Relaxed structures: Nb3Sn

In Nb3Sn, one Nb atom in 24 was replaced by Cu or Au. All runs used one cell of 32 atoms, in which the atoms and the lattice relaxed.

Cu substituting for Nb in Nb3Sn (Pm-3n), 1 in 24, relaxed in r2SCAN:
{"group": "I-4m2", "cell": {"a": 10.575, "c": 10.589}, "sites": [["Cu", "2d", 0, 0.5, 0.75], ["Nb", "2a", 0, 0, 0], ["Nb", "2b", 0, 0, 0.5], ["Nb", "2c", 0, 0.5, 0.25], ["Nb", "4e", 0, 0, 0.2469], ["Nb", "4f", 0, 0.5, 0.0048], ["Nb", "16j", 0.125, 0.2486, 0.6225], ["Nb", "16j", 0.1265, 0.2495, 0.124], ["Sn", "8i", 0, 0.2492, 0.3737], ["Sn", "8i", 0, 0.2519, 0.8748]]}

Cu substituting for Nb in Nb3Sn (Pm-3n), 1 in 24, relaxed in PBEsol:
{"group": "I-4m2", "cell": {"a": 10.484, "c": 10.509}, "sites": [["Cu", "2d", 0, 0.5, 0.75], ["Nb", "2a", 0, 0, 0], ["Nb", "2b", 0, 0, 0.5], ["Nb", "2c", 0, 0.5, 0.25], ["Nb", "4e", 0, 0, 0.2465], ["Nb", "4f", 0, 0.5, 0.0051], ["Nb", "16j", 0.1245, 0.2489, 0.6226], ["Nb", "16j", 0.1264, 0.2492, 0.124], ["Sn", "8i", 0, 0.2491, 0.3735], ["Sn", "8i", 0, 0.2521, 0.8748]]}

Cu substituting for Nb in Nb3Sn (Pm-3n), 1 in 24, relaxed in r2SCAN+SOC:
{"group": "I-4m2", "cell": {"a": 10.578, "c": 10.581}, "sites": [["Cu", "2d", 0, 0.5, 0.75], ["Nb", "2a", 0, 0, 0], ["Nb", "2b", 0, 0, 0.5], ["Nb", "2c", 0, 0.5, 0.25], ["Nb", "4e", 0, 0, 0.2468], ["Nb", "4f", 0, 0.5, 0.0048], ["Nb", "16j", 0.1251, 0.2485, 0.6224], ["Nb", "16j", 0.1269, 0.2495, 0.1242], ["Sn", "8i", 0, 0.2492, 0.3737], ["Sn", "8i", 0, 0.252, 0.8748]]}

Cu substituting for Nb in Nb3Sn (Pm-3n), 1 in 24, relaxed in HSE06:
{"group": "I-4m2", "cell": {"a": 10.548, "c": 10.534}, "sites": [["Cu", "2d", 0, 0.5, 0.75], ["Nb", "2a", 0, 0, 0], ["Nb", "2b", 0, 0, 0.5], ["Nb", "2c", 0, 0.5, 0.25], ["Nb", "4e", 0, 0, 0.2473], ["Nb", "4f", 0, 0.5, 0.0072], ["Nb", "16j", 0.1261, 0.2481, 0.6218], ["Nb", "16j", 0.1267, 0.2496, 0.1243], ["Sn", "8i", 0, 0.2488, 0.3741], ["Sn", "8i", 0, 0.2514, 0.8749]]}

Au substituting for Nb in Nb3Sn (Pm-3n), 1 in 24, relaxed in r2SCAN:
{"group": "I-4m2", "cell": {"a": 10.59, "c": 10.619}, "sites": [["Au", "2d", 0, 0.5, 0.75], ["Nb", "2a", 0, 0, 0], ["Nb", "2b", 0, 0, 0.5], ["Nb", "2c", 0, 0.5, 0.25], ["Nb", "4e", 0, 0, 0.2478], ["Nb", "4f", 0, 0.5, 0.0097], ["Nb", "16j", 0.1252, 0.2485, 0.6228], ["Nb", "16j", 0.1268, 0.25, 0.1243], ["Sn", "8i", 0, 0.2481, 0.8771], ["Sn", "8i", 0, 0.2484, 0.374]]}

Au substituting for Nb in Nb3Sn (Pm-3n), 1 in 24, relaxed in PBEsol:
{"group": "I-4m2", "cell": {"a": 10.501, "c": 10.542}, "sites": [["Au", "2d", 0, 0.5, 0.75], ["Nb", "2a", 0, 0, 0], ["Nb", "2b", 0, 0, 0.5], ["Nb", "2c", 0, 0.5, 0.25], ["Nb", "4e", 0, 0, 0.2474], ["Nb", "4f", 0, 0.5, 0.0098], ["Nb", "16j", 0.1247, 0.2489, 0.623], ["Nb", "16j", 0.1267, 0.2498, 0.1243], ["Sn", "8i", 0, 0.2483, 0.3739], ["Sn", "8i", 0, 0.2483, 0.8772]]}

Au substituting for Nb in Nb3Sn (Pm-3n), 1 in 24, relaxed in r2SCAN+SOC:
{"group": "I-4m2", "cell": {"a": 10.594, "c": 10.608}, "sites": [["Au", "2d", 0, 0.5, 0.75], ["Nb", "2a", 0, 0, 0], ["Nb", "2b", 0, 0, 0.5], ["Nb", "2c", 0, 0.5, 0.25], ["Nb", "4e", 0, 0, 0.2478], ["Nb", "4f", 0, 0.5, 0.0093], ["Nb", "16j", 0.1254, 0.2486, 0.6229], ["Nb", "16j", 0.1272, 0.2499, 0.1245], ["Sn", "8i", 0, 0.2481, 0.8772], ["Sn", "8i", 0, 0.2484, 0.3741]]}

Au substituting for Nb in Nb3Sn (Pm-3n), 1 in 24, relaxed in HSE06:
{"group": "I-4m2", "cell": {"a": 10.559, "c": 10.563}, "sites": [["Au", "2d", 0, 0.5, 0.75], ["Nb", "2a", 0, 0, 0], ["Nb", "2b", 0, 0, 0.5], ["Nb", "2c", 0, 0.5, 0.25], ["Nb", "4e", 0, 0, 0.2481], ["Nb", "4f", 0, 0.5, 0.011], ["Nb", "16j", 0.126, 0.2483, 0.6225], ["Nb", "16j", 0.1268, 0.25, 0.1245], ["Sn", "8i", 0, 0.2478, 0.8771], ["Sn", "8i", 0, 0.2481, 0.3745]]}
